Relaxed structures from a DFT study of Li on Si's site in Si3N4 (P31c)

They can include metastable forms and reference structures, such as a clean host or a free molecule. Learned potentials proposed many of the starting structures, and made any amorphous part.

A periodic cell (LiN96Si71, charge +3), relaxed in r2SCAN:
168
Lattice="0 13.4278 0 11.6288 6.7139 0 -3.8763 6.7139 -11.2395" pbc="T T T"
Si 3.567 12.847 -11.216
Si -1.301 16.814 -11.236
Si 1.612 17.247 -11.224
N 5.562 18.484 -11.178
Si 7.148 19.678 -11.193
Si 5.396 23.971 -11.173
Si -1.824 10.259 -11.112
N -2.671 13.14 -11.112
N -2.638 8.81 -11.024
N 1.22 11.315 -11.028
N 5.262 13.382 -11.049
N 1.206 15.554 -11.01
N -2.588 17.966 -10.995
N 1.424 20.107 -11.029
N 5.097 22.292 -11.026
Li 4.91 15.459 -10.718
N 2.71 9.334 -9.712
N -1.673 11.065 -9.664
N 2.802 13.127 -9.692
N 6.535 15.914 -9.652
N -1.16 16.019 -9.704
N 2.218 17.825 -9.703
N -1.02 19.823 -9.729
N 6.053 24.55 -9.69
Si 1.261 12.304 -9.592
Si -1.729 12.819 -9.637
Si 6.13 12.854 -9.56
N -0.081 13.407 -9.633
N 7.763 13.403 -9.625
Si 0.302 15.103 -9.59
Si 8.002 15.131 -9.577
Si -2.543 19.011 -9.59
Si 5.227 19.065 -9.571
Si 2.25 19.563 -9.6
N 6.698 19.962 -9.586
N 3.87 20.15 -9.595
Si 4.185 21.845 -9.586
N -0.004 8.945 -8.761
N 3.893 15.652 -8.816
N 7.756 22.424 -8.717
Si -0.221 7.249 -8.445
Si 1.571 9.602 -8.428
Si -1.347 9.944 -8.354
Si 3.637 13.968 -8.41
Si -2.296 16.34 -8.437
Si 5.489 16.322 -8.411
Si 2.534 16.686 -8.438
Si 7.54 20.762 -8.355
Si 6.389 23.428 -8.398
N -2.639 8.817 -8.213
N 1.185 11.287 -8.218
N -2.47 13.447 -8.231
N 5.277 13.432 -8.202
N 1.257 15.517 -8.223
N -2.653 18.02 -8.202
N 5.075 18.003 -8.24
N 1.42 20.16 -8.221
N 5.111 22.272 -8.202
N -1.034 7.026 -6.916
N 2.185 9.03 -6.903
N -1.165 10.812 -6.88
N 6.587 10.821 -6.876
N 2.851 13.739 -6.884
N -1.664 15.745 -6.928
N 6.016 15.744 -6.856
N 2.734 17.497 -6.907
N 6.719 20.49 -6.856
Si 2.248 7.297 -6.803
Si 0.313 11.723 -6.785
Si 8.058 11.735 -6.793
N 0.004 13.424 -6.791
N 7.739 13.432 -6.793
Si -1.617 14.014 -6.825
Si 6.108 14.012 -6.776
Si 1.32 14.547 -6.788
Si 9.058 14.546 -6.79
Si 4.187 18.448 -6.806
N 3.875 20.148 -6.789
Si 5.179 21.282 -6.772
N 3.876 11.184 -5.906
N 0.019 17.924 -5.947
N 7.734 17.917 -5.93
Si -1.325 16.892 -5.686
Si -0.211 6.186 -5.647
Si 2.526 10.144 -5.616
Si 5.452 10.545 -5.59
Si 3.657 12.871 -5.615
Si 6.377 16.882 -5.613
Si 1.584 17.256 -5.633
Si 9.297 17.254 -5.637
Si 7.515 19.605 -5.617
N 1.427 6.702 -5.419
N 5.083 8.86 -5.382
N 1.241 11.3 -5.404
N 9.007 11.314 -5.415
N 5.297 13.394 -5.394
N 1.211 15.569 -5.408
N 8.948 15.574 -5.41
N 5.111 18.05 -5.414
N 9.161 20.155 -5.442
N -1.161 16.032 -4.151
N -1.037 6.469 -4.131
N 2.705 9.312 -4.083
N 6.088 11.117 -4.052
N 2.835 13.125 -4.094
N 6.571 16.066 -4.087
N 2.182 17.834 -4.088
N 9.939 17.862 -4.128
Si 9.999 19.584 -4.073
N 6.712 19.845 -4.082
Si 2.238 6.15 -3.998
N 3.869 6.726 -3.958
Si 4.19 8.425 -3.966
Si 1.325 12.292 -3.994
Si 9.071 12.372 -4.04
Si 6.127 12.857 -3.973
N 0 13.418 -3.981
N 7.749 13.467 -3.988
Si 0.318 15.113 -4.007
Si 8.043 15.169 -3.992
Si 5.178 19.031 -3.994
N 7.746 8.933 -3.078
N -0.035 9.022 -3.063
Si 9.233 9.7 -3.072
N 3.863 15.652 -3.133
Si 2.513 16.673 -2.857
Si 7.504 7.236 -2.795
Si -0.249 7.315 -2.848
Si 1.586 9.572 -2.8
Si 6.405 10.014 -2.755
Si 3.654 13.961 -2.825
Si 5.431 16.321 -2.82
Si 10.243 16.778 -2.847
N 8.961 11.332 -2.671
N 1.371 6.744 -2.635
N 5.116 8.857 -2.566
N 1.269 11.268 -2.597
N 5.286 13.438 -2.593
N 1.208 15.54 -2.594
N 8.952 15.658 -2.599
N 5.08 18.013 -2.608
N 9.152 20.11 -2.645
N 10.088 9.274 -1.421
N 2.751 4.051 -1.291
N 6.688 7.016 -1.264
N 2.84 13.714 -1.288
N 10.543 13.824 -1.345
N 6.024 15.745 -1.28
N 10.37 17.832 -1.292
Si 4.218 5.041 -1.198
N 3.807 6.708 -1.157
Si 2.135 7.213 -1.166
Si 5.137 7.842 -1.162
N 2.146 8.966 -1.245
N 6.744 10.782 -1.191
Si 0.489 11.697 -1.159
Si 8.203 11.82 -1.177
N 0.035 13.354 -1.178
N 7.729 13.481 -1.217
Si 6.097 14.01 -1.177
Si 1.31 14.513 -1.202
Si 9.003 14.627 -1.219
Si 10.001 19.738 -1.25
N 10.66 9.875 -0.633
N 3.908 11.161 -0.338
N 7.719 17.897 -0.31
Si 3.668 12.851 -0.013
Si 6.365 16.849 0.001

A periodic cell (LiN96Si71, charge -2, atomic moments summing to 0.7 μB), relaxed in r2SCAN:
168
Lattice="0 13.4278 0 11.6288 6.7139 0 -3.8763 6.7139 -11.2395" pbc="T T T"
Si -2.31 10.507 -11.236
Si 7.47 19.592 -11.23
Si 2.523 23.579 -11.237
N -2.663 8.836 -11.013
N 1.244 11.311 -11.019
N -2.476 13.437 -11.01
N 5.307 13.376 -11.044
N 1.208 15.557 -11.024
N -2.616 18.001 -11.028
N 5.151 18.168 -11.044
N 1.424 20.113 -11.025
N 5.07 22.278 -11.024
N 2.72 9.343 -9.701
N -1.683 11.104 -9.708
N 2.85 13.118 -9.711
N -1.153 16.04 -9.714
N 2.182 17.823 -9.701
N -1.017 19.815 -9.709
N 6.729 19.847 -9.68
N 6.066 24.539 -9.711
Si 1.319 12.305 -9.598
Si -1.642 12.839 -9.605
Si 6.132 12.863 -9.611
N -0.005 13.421 -9.593
N 7.771 13.403 -9.606
Si 0.318 15.122 -9.597
Si 8.024 15.137 -9.586
N 6.615 15.966 -9.55
Si -2.556 19.009 -9.611
Si 5.195 19.002 -9.619
Si 2.255 19.56 -9.599
N 3.868 20.158 -9.559
Si 4.187 21.84 -9.594
N 0.014 8.945 -8.746
N 3.876 15.661 -8.718
N 7.753 22.378 -8.739
Si -0.225 7.257 -8.432
Si 1.576 9.602 -8.429
Si -1.348 9.97 -8.439
Si 3.665 13.976 -8.432
Si -2.303 16.312 -8.442
Si 5.477 16.313 -8.427
Si 2.536 16.694 -8.427
Si 7.536 20.69 -8.423
Si 6.4 23.415 -8.435
N -2.585 8.791 -8.219
N 1.21 11.29 -8.211
N -2.45 13.444 -8.211
N 5.292 13.416 -8.206
N 1.245 15.536 -8.211
N -2.664 17.997 -8.222
N 5.073 18.008 -8.205
N 1.419 20.155 -8.211
N 5.123 22.258 -8.209
N -1.024 7.008 -6.895
N 2.186 9.021 -6.896
N -1.16 10.797 -6.906
N 6.594 10.802 -6.9
N 2.845 13.717 -6.899
N -1.686 15.735 -6.916
N 2.71 17.52 -6.891
N 6.727 20.449 -6.891
Si 2.244 7.284 -6.789
Si 0.309 11.719 -6.79
Si 8.063 11.73 -6.805
N 0 13.421 -6.783
N 7.744 13.427 -6.797
Si -1.63 14.001 -6.789
Si 6.11 14.009 -6.789
Si 1.32 14.543 -6.786
Si 9.07 14.538 -6.799
N 5.994 15.731 -6.83
Si 4.189 18.433 -6.792
N 3.874 20.139 -6.768
Si 5.192 21.259 -6.789
N 0.006 17.901 -5.952
N 3.875 11.178 -5.93
N 7.741 17.887 -5.924
Si -0.223 6.153 -5.619
Si 2.525 10.147 -5.62
Si 5.453 10.533 -5.617
Si 3.653 12.867 -5.621
Si -1.351 16.871 -5.646
Si 6.378 16.856 -5.602
Si 1.569 17.238 -5.619
Si 9.319 17.231 -5.633
Si 7.524 19.578 -5.619
N 1.421 6.687 -5.4
N 5.082 8.845 -5.404
N 1.244 11.306 -5.405
N 9.005 11.323 -5.432
N 5.297 13.381 -5.402
N 8.954 15.548 -5.409
N 1.209 15.551 -5.4
N 5.108 18.027 -5.392
N 9.172 20.098 -5.413
N -1.03 6.396 -4.088
N 2.719 9.323 -4.092
N 6.064 11.1 -4.084
N 2.84 13.113 -4.09
N -1.169 16.049 -4.144
N 6.593 16.048 -4.066
N 2.179 17.819 -4.083
N 9.965 17.793 -4.116
N 6.708 19.829 -4.097
Si 2.241 6.127 -3.975
N 3.869 6.71 -3.966
Si 4.195 8.41 -3.975
Si 1.305 12.3 -3.977
Si 9.061 12.286 -3.984
Si 6.12 12.835 -3.975
N -0.018 13.416 -3.978
N 7.748 13.42 -3.994
Si 0.284 15.128 -3.974
Si 8.06 15.119 -3.983
Si 5.186 19.017 -3.976
Si 9.983 19.525 -3.983
N 7.753 8.918 -3.166
N 0.003 8.936 -3.137
N 3.875 15.66 -3.13
Si 7.541 7.237 -2.816
Si -0.23 7.252 -2.805
Si 1.571 9.587 -2.818
Si 9.346 9.569 -2.808
Si 6.435 9.968 -2.809
Si 3.64 13.974 -2.808
Si 5.442 16.314 -2.8
Si 2.517 16.684 -2.808
Si 10.28 16.683 -2.82
N 1.42 6.733 -2.593
N 5.123 8.825 -2.591
N 1.209 11.271 -2.602
N 8.933 11.268 -2.629
N 5.285 13.442 -2.597
N 1.254 15.515 -2.607
N 8.992 15.542 -2.604
N 5.083 18.003 -2.59
N 9.123 20.008 -2.597
N 10.004 8.893 -1.459
N 2.737 4.06 -1.271
N 6.717 7.007 -1.282
N 2.193 9.019 -1.286
N 6.615 10.793 -1.278
N 2.838 13.728 -1.276
N 10.591 13.771 -1.276
N 6.043 15.738 -1.267
N 10.478 17.488 -1.281
Si 4.187 5.003 -1.165
N 3.869 6.706 -1.16
Si 2.236 7.284 -1.163
Si 9.995 7.271 -1.225
Si 5.194 7.829 -1.171
Si 0.32 11.7 -1.169
Si 8.117 11.72 -1.154
N 0.004 13.378 -1.172
N 7.735 13.44 -1.212
Si 6.12 13.998 -1.177
Si 1.28 14.542 -1.162
Si 9.047 14.551 -1.175
N 0.15 4.605 -0.491
N 3.89 11.181 -0.32
N 7.747 17.895 -0.315
Si 7.543 6.161 -0.007
Li 10.207 10.005 -0.007
Si 2.543 10.143 -0.01
Si 5.471 10.532 -0.007
Si 3.658 12.871 -0.008
Si 9.324 17.25 -0.003

A periodic cell (LiN96Si71, atomic moments summing to 0.7 μB), relaxed in r2SCAN:
168
Lattice="0 13.4278 0 11.6288 6.7139 0 -3.8763 6.7139 -11.2395" pbc="T T T"
Si -2.192 10.564 -11.209
Si 3.647 12.872 -11.236
Si 1.583 17.251 -11.235
Si 2.524 23.585 -11.235
Si 5.446 23.973 -11.236
N -2.752 8.945 -11.067
N -2.408 13.09 -11.106
N 5.351 18.325 -11.118
N 1.262 11.329 -11.02
N 5.291 13.415 -11.032
N 1.213 15.563 -11.021
Li 5.336 16.278 -10.975
N -2.617 18.016 -11.028
N 1.399 20.113 -11.021
N 5.059 22.288 -11.029
N 2.713 9.345 -9.703
N -1.581 11.061 -9.663
N 2.848 13.127 -9.705
N -1.168 16.026 -9.719
N 2.206 17.827 -9.709
N -1.031 19.829 -9.713
N 6.644 19.884 -9.659
N 6.063 24.556 -9.71
Si 1.319 12.305 -9.591
Si -1.614 12.779 -9.571
Si 6.133 12.875 -9.597
N -0.005 13.425 -9.595
N 7.762 13.443 -9.626
Si 0.312 15.122 -9.599
Si 7.997 15.191 -9.604
N 6.571 16.01 -9.563
Si -2.569 19.029 -9.611
Si 2.219 19.566 -9.594
N 3.83 20.161 -9.569
Si 4.178 21.852 -9.594
Si 5.144 19.046 -9.523
N 3.882 15.669 -8.757
N 7.744 22.386 -8.754
N 0.025 8.928 -8.724
Si -0.229 7.249 -8.426
Si 1.58 9.605 -8.42
Si -1.325 9.941 -8.4
Si 3.66 13.977 -8.428
Si -2.315 16.321 -8.449
Si 5.477 16.306 -8.372
Si 2.531 16.697 -8.424
Si 7.527 20.7 -8.448
Si 6.392 23.422 -8.433
N -2.605 8.8 -8.231
N 1.216 11.291 -8.204
N -2.46 13.442 -8.236
N 5.29 13.431 -8.2
N 1.244 15.541 -8.216
N -2.677 18.008 -8.228
N 5.035 17.994 -8.193
N 1.407 20.137 -8.198
N 5.112 22.265 -8.21
N -1.041 7.006 -6.899
N 2.194 9.024 -6.891
N -1.155 10.791 -6.885
N 6.587 10.804 -6.895
N 2.848 13.73 -6.898
N -1.693 15.738 -6.923
N 2.707 17.513 -6.889
N 6.729 20.459 -6.901
Si 2.243 7.29 -6.79
Si 0.312 11.717 -6.783
Si 8.054 11.73 -6.806
N -0.005 13.421 -6.789
N 7.736 13.427 -6.796
Si -1.635 14.004 -6.806
Si 6.105 14.003 -6.775
Si 1.315 14.543 -6.794
Si 9.056 14.542 -6.807
N 5.994 15.731 -6.81
Si 4.168 18.44 -6.768
N 3.873 20.144 -6.774
Si 5.193 21.268 -6.786
N 0.003 17.906 -5.951
N 3.872 11.179 -5.91
N 7.74 17.896 -5.922
Si -1.349 16.876 -5.662
Si -0.222 6.163 -5.629
Si 2.522 10.143 -5.607
Si 5.451 10.537 -5.609
Si 3.645 12.868 -5.615
Si 6.381 16.869 -5.59
Si 1.565 17.243 -5.619
Si 9.316 17.235 -5.628
Si 7.523 19.589 -5.632
N 1.419 6.69 -5.409
N 5.085 8.849 -5.394
N 1.243 11.304 -5.398
N 8.996 11.314 -5.429
N 5.29 13.38 -5.393
N 1.209 15.555 -5.411
N 8.945 15.553 -5.417
N 5.111 18.037 -5.392
N 9.172 20.113 -5.42
N -1.033 6.408 -4.104
N 2.707 9.32 -4.072
N 6.08 11.105 -4.069
N 2.83 13.117 -4.085
N -1.156 16.048 -4.143
N 6.584 16.048 -4.071
N 2.185 17.825 -4.09
N 9.96 17.808 -4.111
N 6.711 19.851 -4.103
Si 2.238 6.133 -3.989
N 3.868 6.719 -3.967
Si 4.19 8.418 -3.97
Si 1.309 12.289 -3.972
Si 9.064 12.317 -4.016
Si 6.115 12.845 -3.969
N -0.01 13.417 -3.974
N 7.743 13.431 -3.986
Si 0.308 15.119 -3.997
Si 8.05 15.135 -3.994
Si 5.187 19.03 -3.98
Si 9.994 19.534 -4.007
N 3.874 15.657 -3.154
N -0.024 8.928 -3.094
N 7.77 8.929 -3.108
Si 9.343 9.622 -2.881
Si -0.252 7.239 -2.794
Si 7.532 7.224 -2.811
Si 1.555 9.564 -2.794
Si 6.422 9.988 -2.789
Si 3.636 13.979 -2.815
Si 5.438 16.319 -2.809
Si 2.534 16.692 -2.821
Si 10.269 16.704 -2.813
N 1.4 6.722 -2.614
N 5.13 8.843 -2.584
N 1.21 11.262 -2.591
N 8.964 11.299 -2.637
N 5.272 13.435 -2.589
N 1.227 15.555 -2.608
N 8.956 15.593 -2.61
N 5.11 18.011 -2.602
N 9.138 20.039 -2.607
N 9.852 8.9 -1.416
N 2.806 4.029 -1.28
N 6.725 7.021 -1.277
N 10.473 13.714 -1.321
N 2.829 13.755 -1.273
N 6.029 15.748 -1.267
N 10.466 17.527 -1.278
Si 4.224 5.009 -1.178
N 3.891 6.709 -1.186
Si 2.234 7.217 -1.196
Si 10.002 7.199 -1.219
Si 5.192 7.838 -1.169
N 2.157 8.967 -1.249
N 6.675 10.782 -1.231
Si 0.325 11.71 -1.168
Si 8.117 11.785 -1.2
N 0.014 13.413 -1.179
N 7.698 13.463 -1.205
Si 6.078 14.015 -1.168
Si 1.293 14.585 -1.166
Si 8.99 14.601 -1.205
N 0.614 5.184 -0.253
N 3.881 11.177 -0.329
N 7.75 17.905 -0.316
Si 2.528 10.131 -0.009
Si 10.725 12.586 -0.041
Si 3.635 12.871 -0.008

A periodic cell (LiN96Si71, charge +2, atomic moments summing to 0.7 μB), relaxed in r2SCAN:
168
Lattice="0 13.4278 0 11.6288 6.7139 0 -3.8763 6.7139 -11.2395" pbc="T T T"
Si 3.641 12.865 -11.233
Si 1.568 17.247 -11.235
N 5.393 18.288 -11.154
Si 2.531 23.58 -11.236
Si -1.827 10.287 -11.117
N -2.492 13.278 -11.058
Si 7.451 19.799 -11.15
N -2.666 8.863 -11.04
N 1.241 11.311 -11.021
N 5.277 13.445 -11.015
N 1.211 15.561 -11.018
N -2.62 18.027 -11.024
N 1.429 20.11 -11.024
N 5.069 22.285 -11.023
Li 5.016 15.635 -10.807
N 2.712 9.344 -9.702
N -1.651 11.09 -9.663
N 2.842 13.126 -9.704
N -1.162 16.038 -9.717
N 2.235 17.826 -9.727
N -1.022 19.844 -9.72
N 6.065 24.556 -9.715
Si 1.316 12.308 -9.589
Si -1.637 12.845 -9.587
Si 6.133 12.866 -9.588
N -0.015 13.423 -9.608
N 7.759 13.444 -9.62
Si 0.311 15.128 -9.597
Si 7.985 15.179 -9.584
N 6.563 16.015 -9.633
Si -2.56 19.039 -9.609
Si 2.249 19.562 -9.595
N 6.721 19.95 -9.624
N 3.877 20.159 -9.591
Si 4.185 21.867 -9.585
Si 5.23 19.114 -9.493
N 0.004 8.952 -8.753
N 3.907 15.669 -8.803
N 7.763 22.414 -8.73
Si -0.221 7.256 -8.434
Si 1.575 9.61 -8.422
Si -1.341 9.953 -8.351
Si 3.664 13.976 -8.425
Si -2.292 16.348 -8.436
Si 5.508 16.32 -8.396
Si 2.545 16.692 -8.443
Si 7.553 20.757 -8.353
Si 6.397 23.439 -8.426
N -2.627 8.825 -8.217
N 1.198 11.295 -8.21
N 5.294 13.433 -8.199
N -2.451 13.45 -8.212
N 1.259 15.539 -8.225
N -2.659 18.028 -8.224
N 5.081 18.014 -8.216
N 1.425 20.16 -8.215
N 5.126 22.268 -8.207
N -1.028 7.026 -6.903
N 2.184 9.031 -6.895
N -1.155 10.813 -6.872
N 6.589 10.821 -6.897
N 2.858 13.748 -6.898
N -1.676 15.747 -6.917
N 2.728 17.507 -6.909
N 6.729 20.474 -6.862
Si 2.246 7.298 -6.79
Si 0.32 11.733 -6.776
Si 8.061 11.74 -6.808
N 0.008 13.434 -6.787
N 7.742 13.436 -6.791
Si -1.616 14.016 -6.785
Si 6.111 14.011 -6.777
Si 9.061 14.547 -6.797
Si 1.327 14.555 -6.793
N 6.012 15.743 -6.834
Si 4.181 18.445 -6.782
N 3.878 20.148 -6.785
Si 5.188 21.28 -6.773
N 0.013 17.912 -5.951
N 3.872 11.192 -5.929
N 7.745 17.905 -5.924
Si -1.34 16.884 -5.655
Si -0.218 6.168 -5.634
Si 2.525 10.156 -5.616
Si 5.445 10.548 -5.62
Si 3.653 12.878 -5.619
Si 6.39 16.873 -5.597
Si 1.577 17.25 -5.634
Si 9.313 17.245 -5.614
Si 7.533 19.591 -5.608
N 1.424 6.695 -5.407
N 5.08 8.861 -5.393
N 1.249 11.317 -5.398
N 9.009 11.325 -5.439
N 5.295 13.396 -5.394
N 1.216 15.565 -5.409
N 8.955 15.56 -5.41
N 5.114 18.036 -5.403
N 9.178 20.122 -5.409
N -1.155 2.628 -4.131
N -1.03 6.412 -4.096
N 2.713 9.331 -4.083
N 6.068 11.108 -4.08
N 2.845 13.125 -4.086
N 6.594 16.054 -4.073
N 2.194 17.826 -4.094
N 9.95 17.818 -4.1
N 6.714 19.834 -4.087
Si 2.247 6.135 -3.993
N 3.872 6.716 -3.968
Si 4.183 8.418 -3.978
Si 1.317 12.306 -3.975
Si 9.063 12.32 -4.03
Si 6.122 12.845 -3.981
N -0.007 13.426 -3.973
N 7.748 13.435 -3.98
Si 0.305 15.127 -4.001
Si 8.058 15.134 -3.993
Si 5.188 19.026 -3.989
Si 9.999 19.543 -3.999
N 7.752 8.917 -3.137
N 0 8.961 -3.137
N 3.884 15.658 -3.12
Si 9.324 9.605 -2.882
Si 2.526 16.676 -2.853
Si 7.524 7.224 -2.806
Si -0.214 7.282 -2.847
Si 1.572 9.604 -2.812
Si 6.4 9.963 -2.828
Si 3.662 13.967 -2.815
Si 5.456 16.316 -2.808
Si 10.276 16.709 -2.818
N 8.916 11.279 -2.676
N 1.408 6.713 -2.603
N 5.113 8.829 -2.588
N 1.216 11.289 -2.59
N 5.304 13.438 -2.586
N 1.228 15.549 -2.603
N 8.984 15.562 -2.607
N 5.102 18.008 -2.602
N 9.136 20.047 -2.599
N 9.764 8.902 -1.378
N 2.764 4.077 -1.291
N 6.713 7.018 -1.269
N 2.163 9.004 -1.267
N 6.629 10.755 -1.26
Si 8.043 11.718 -1.287
N 2.849 13.744 -1.278
N 10.616 13.84 -1.279
N 6.065 15.737 -1.271
N 10.47 17.521 -1.279
Si 4.247 5.044 -1.19
N 3.863 6.716 -1.163
Si 9.997 7.202 -1.22
Si 2.228 7.27 -1.189
Si 5.184 7.844 -1.167
Si 0.324 11.708 -1.166
N 0.004 13.412 -1.175
N 7.765 13.412 -1.173
Si 6.116 14.004 -1.165
Si 1.305 14.536 -1.2
Si 9.034 14.597 -1.189
N 10.438 11.579 -0.45
N 3.882 11.184 -0.324
N 7.752 17.904 -0.316
Si 2.526 10.149 -0.005
Si 3.656 12.873 -0.004
Si 9.327 17.258 0.001

A periodic cell (LiN48Si35, charge +3), relaxed in HSE06:
84
Lattice="3.8763 -6.7139 5.6197 -7.7525 0 5.6197 -3.8763 -6.7139 -5.6197" pbc="T T T"
N -3.84 -6.661 -4.014
N -2.631 -8.763 -2.651
N -6.34 -6.685 -2.581
N -2.665 -4.449 -2.579
N -1.416 -10.759 -1.449
N -8.761 -6.382 -1.27
N -1.07 -6.269 -1.344
N -4.85 -9.306 -1.163
Si -3.392 -8.269 -1.158
N -3.886 -6.618 -1.219
Si -5.514 -6.088 -1.171
Si -2.612 -5.477 -1.2
N -5.622 -4.361 -1.224
N -1.23 -2.284 -1.247
N -0.857 -10.194 -0.688
Si -6.105 -9.553 0.031
Si -7.923 -7.237 -0.008
Si -0.609 -7.136 0.045
Si -5.238 -3.267 0.034
N -2.146 -8.303 0.064
Si -2.329 -2.851 0.125
N -6.296 -6.72 0.212
N -2.622 -4.531 0.243
Li -2.804 -11.397 0.558
N -8.753 -6.938 1.492
N -1.23 -10.907 1.583
N -5.517 -8.989 1.565
Si -10.267 -7.737 1.602
Si -5.478 -7.244 1.637
N -5.016 -4.085 1.55
N -1.635 -2.272 1.599
Si 0.245 -11.64 1.662
Si -2.498 -7.747 1.664
N -1.037 -6.834 1.661
N -3.857 -6.668 1.676
Si -3.529 -4.977 1.676
Si -1.586 -0.527 1.688
N -3.844 -11.181 2.423
Si 1.5 -3.656 2.513
N -7.769 -4.378 2.551
N 0.039 -4.429 2.607
Si -4.091 -12.864 2.823
Si -2.244 -10.503 2.83
Si -5.199 -10.169 2.77
Si -7.98 -6.088 2.781
Si -6.146 -3.833 2.819
Si -0.199 -6.103 2.921
Si -9.112 -3.361 2.884
Si -1.316 -3.367 2.913
N -6.505 -11.31 3.028
N -2.644 -8.816 2.993
N 1.411 -6.745 2.984
N -6.358 -6.644 2.982
N -6.485 -2.14 3.022
N -2.602 -4.528 3.073
N -4.946 -9.371 4.326
Si -6.419 -12.311 4.437
Si -3.496 -8.357 4.414
Si 2.276 -7.111 4.38
N -1.032 -6.357 4.415
Si -5.589 -6.177 4.44
N -5.573 -4.425 4.361
N -3.918 -6.689 4.473
Si -2.59 -5.548 4.475
Si -7.235 -1.703 4.471
N -3.804 -2.21 5.29
N -0.004 -8.935 5.363
Si -5.112 -3.283 5.57
Si -5.641 -9.87 5.74
Si -0.282 -7.27 5.674
N -6.54 -6.946 5.723
N -6.488 -11.29 5.848
N -2.625 -8.791 5.834
N 1.418 -6.743 5.819
N -2.655 -4.532 5.857
N -6.421 -2.153 5.873
Si -5.585 -7.279 7.14
N -5.014 -4.117 7.103
N -5.503 -9.017 7.164
N -1.063 -6.979 7.183
N -3.937 -6.712 7.236
Si -2.585 -7.814 7.261
Si -3.542 -5.028 7.254
N -3.812 -6.764 10.063

A periodic cell (LiN48Si35, charge +2, net moment 1 μB), relaxed in HSE06:
84
Lattice="3.8763 -6.7139 5.6197 -7.7525 0 5.6197 -3.8763 -6.7139 -5.6197" pbc="T T T"
N -3.847 -6.688 -4.006
N -2.687 -8.844 -2.679
N -6.305 -6.711 -2.575
N -2.617 -4.579 -2.608
N -1.854 -11.248 -1.377
N -4.976 -9.372 -1.254
Si -3.571 -8.405 -1.299
N -8.747 -6.376 -1.274
N -0.992 -6.294 -1.279
N -3.849 -6.719 -1.17
Si -5.496 -6.129 -1.157
Si -2.576 -5.544 -1.19
N -5.581 -4.4 -1.214
N -1.135 -2.61 -1.246
N -1.186 -8.548 -0.466
Si -6.16 -9.593 0.003
Si -7.948 -7.264 -0.008
Si -5.2 -3.277 0.031
Si -2.288 -2.882 0.026
N -2.335 -8.549 0.067
Si -0.282 -7.047 0.081
N -6.301 -6.757 0.219
N -2.663 -4.568 0.221
Li -2.708 -11.227 0.435
N -5.491 -9.029 1.519
N -8.755 -7.005 1.518
N -1.657 -2.303 1.544
Si 0.249 -11.664 1.638
N -1.18 -10.851 1.589
Si -10.293 -7.798 1.589
Si -5.479 -7.292 1.637
N -1.022 -6.898 1.6
N -5.014 -4.088 1.556
Si -2.502 -7.735 1.726
N -3.856 -6.698 1.655
Si -3.546 -4.991 1.652
Si -1.592 -0.56 1.651
N -3.814 -11.194 2.437
N -7.729 -4.466 2.474
N 0.037 -4.481 2.513
Si 1.601 -3.795 2.739
Si -4.059 -12.883 2.815
Si -2.208 -10.544 2.836
Si -5.177 -10.188 2.76
Si -7.948 -6.148 2.78
Si -6.159 -3.826 2.815
Si -1.325 -3.441 2.805
Si -0.185 -6.144 2.888
Si -9.07 -3.463 2.884
N -6.482 -11.309 3.009
N -2.63 -8.841 3.003
N 1.405 -6.817 3.017
N -6.322 -6.711 3.016
N -2.599 -4.594 3.033
N -6.534 -2.143 3.02
N -4.937 -9.373 4.32
N -5.567 -4.424 4.349
Si -6.417 -12.314 4.417
Si -3.478 -8.382 4.433
N -1.013 -6.395 4.385
Si -5.5 -6.158 4.428
Si 2.272 -6.248 4.403
Si -7.4 -1.714 4.45
N -3.861 -6.708 4.454
Si -2.546 -5.571 4.462
N 0.02 -8.952 5.329
N -3.841 -2.233 5.29
Si -0.22 -7.284 5.648
Si -5.187 -3.271 5.591
Si -5.653 -9.873 5.732
N -6.522 -11.274 5.81
N -2.601 -8.813 5.837
N -6.347 -6.873 5.789
N 1.425 -6.711 5.844
N -2.644 -4.565 5.842
N -6.452 -2.102 5.811
N -5.012 -4.097 7.115
N -5.479 -9.064 7.175
Si -5.493 -7.32 7.243
N -1.016 -7.012 7.171
Si -3.548 -5.014 7.248
Si -2.543 -7.829 7.27
N -3.879 -6.715 7.253
N -3.843 -6.725 10.056
